Relaxed structures: SnGe6Si

One point defect at a time was put into SnGe6Si: Si vacancy (next to 4 Ge); Ge vacancy (site 10 of 12). The perfect cell has 48 atoms. Its lattice was held, and the atoms relaxed.

A neutral Ge vacancy (site 10 of 12) in SnGe6Si (Cm), 48-atom cell, relaxed in r2SCAN:
47
Lattice="6.11 3.5276 -0.0012 6.107 -3.5223 -0.0006 2.0396 -1.1718 -26.6511" pbc="T T T"
Ge 8.148 -2.348 -25.914
Ge 6.113 1.177 -25.886
Ge 10.186 1.179 -25.887
Ge 8.147 -2.347 -23.449
Ge 6.112 1.178 -23.429
Ge 10.185 1.18 -23.429
Sn 6.115 -3.519 -22.388
Sn 4.073 0.005 -22.388
Sn 8.149 0 -22.389
Si 6.111 -3.519 -19.771
Si 4.074 0.005 -19.771
Si 8.147 0.004 -19.772
Ge 2.039 -1.172 -19.008
Ge 6.11 -1.169 -19.006
Ge 10.184 -1.167 -19.009
Ge 2.037 -1.17 -16.525
Ge 6.109 -1.167 -16.521
Ge 10.182 -1.166 -16.527
Ge 4.071 -2.346 -15.712
Ge 8.147 -2.343 -15.714
Ge 6.112 1.186 -15.713
Ge 4.069 -2.345 -13.227
Ge 8.148 -2.342 -13.229
Ge 6.11 1.189 -13.227
Si 6.108 -3.5 -12.469
Si 4.086 0.001 -12.475
Si 8.133 0.003 -12.473
Ge 4.1 -0.005 -10.052
Ge 6.107 -3.481 -10.041
Ge 8.118 -0.003 -10.048
Ge 2.039 -1.164 -9.282
Ge 10.18 -1.164 -9.284
Ge 6.107 -1.156 -9.081
Ge 2.043 -1.175 -6.82
Ge 10.179 -1.179 -6.821
Sn 6.116 0.716 -6.066
Sn 4.467 -2.133 -6.05
Sn 7.751 -2.125 -6.044
Ge 4.085 -2.347 -3.358
Ge 8.129 -2.345 -3.355
Ge 6.109 1.151 -3.365
Ge 4.074 -0.006 -2.538
Ge 8.143 -0.003 -2.538
Ge 12.217 -0.003 -2.541
Ge 4.063 0.004 -0.057
Ge 8.154 0.007 -0.057
Ge 6.11 3.511 -0.059

A neutral Ge vacancy (site 10 of 12) in SnGe6Si (Cm), 48-atom cell, relaxed in PBEsol (doubtful: it relaxed to a cell whose proportions differ from the given one's by over 8%):
47
Lattice="6.0971 3.5202 -0.003 6.0995 -3.5243 -0.0015 2.043 -1.1691 -26.6514" pbc="T T T"
Ge 8.141 -2.346 -25.937
Ge 6.108 1.177 -25.905
Ge 10.173 1.175 -25.906
Ge 8.142 -2.347 -23.466
Ge 4.076 -2.346 -23.441
Ge 6.108 1.177 -23.443
Sn 6.114 -3.517 -22.379
Sn 4.07 0.005 -22.379
Sn 8.14 -0.005 -22.381
Si 6.107 -3.518 -19.764
Si 4.071 0.003 -19.765
Si 8.137 0 -19.766
Ge 6.104 -1.172 -18.996
Ge 10.171 -1.173 -19.003
Ge 8.137 2.349 -19.003
Ge 2.038 -1.171 -16.514
Ge 6.103 -1.171 -16.507
Ge 10.17 -1.173 -16.517
Ge 8.14 -2.349 -15.698
Ge 6.103 1.181 -15.697
Ge 10.165 1.172 -15.699
Ge 8.142 -2.35 -13.209
Ge 6.102 1.184 -13.208
Ge 10.162 1.171 -13.21
Si 6.104 -3.502 -12.45
Si 4.085 -0.006 -12.452
Si 8.12 -0.008 -12.454
Ge 6.105 -3.472 -10.023
Ge 4.113 -0.022 -10.026
Ge 8.094 -0.023 -10.027
Ge 2.039 -1.171 -9.278
Ge 10.169 -1.175 -9.281
Ge 6.104 -1.171 -8.983
Ge 10.167 -1.177 -6.819
Ge 8.134 2.345 -6.819
Sn 4.482 -2.112 -6.087
Sn 7.721 -2.114 -6.09
Sn 6.1 0.695 -6.094
Ge 4.079 -2.342 -3.395
Ge 8.12 -2.344 -3.398
Ge 6.098 1.156 -3.399
Ge 6.1 -3.523 -2.57
Ge 4.068 -0.003 -2.569
Ge 8.129 -0.005 -2.571
Ge 4.054 0.004 -0.084
Ge 8.142 0.003 -0.086
Ge 6.097 3.506 -0.086
